Relaxed structures: Sn2GeSiO8

In Sn2GeSiO8, every Sn atom was replaced by Zr, Hf, W or Pb. Each began in the structure of Sn2GeSiO8, and the atoms and the lattice relaxed within its symmetry.

W2GeSiO8 (Cmm2), relaxed in PBEsol (VASP):
{"group": "Cmm2", "cell": {"a": 6.19, "b": 6.207, "c": 6.134}, "sites": [["Ge", "2b", 0, 0.5, 0.7263], ["O", "4d", 0.1879, 0, 0.2889], ["O", "4d", 0.1893, 0, 0.7338], ["O", "4e", 0, 0.2935, 0.502], ["O", "4e", 0, 0.3087, 0.976], ["Si", "2a", 0, 0, 0.5188], ["W", "2a", 0, 0, 0.0111], ["W", "2b", 0, 0.5, 0.2426]]}
